Relaxed structures: Sc2InN3

Hydrostatic pressure was applied to Sc2InN3. The atoms and the lattice relaxed at each pressure.

Sc2InN3 (Immm), at 2 GPa, relaxed in PBE (VASP):
{"group": "Immm", "cell": {"a": 3.242, "b": 4.572, "c": 9.652}, "sites": [["In", "2a", 0, 0, 0], ["N", "2d", 0, 0.5, 0], ["N", "4j", 0, 0.5, 0.324], ["Sc", "4i", 0, 0, 0.3328]]}

Sc2InN3 (Immm), at 4 GPa, relaxed in PBE (VASP):
{"group": "Immm", "cell": {"a": 3.232, "b": 4.557, "c": 9.619}, "sites": [["In", "2a", 0, 0, 0], ["N", "2d", 0, 0.5, 0], ["N", "4j", 0, 0.5, 0.3241], ["Sc", "4i", 0, 0, 0.3329]]}
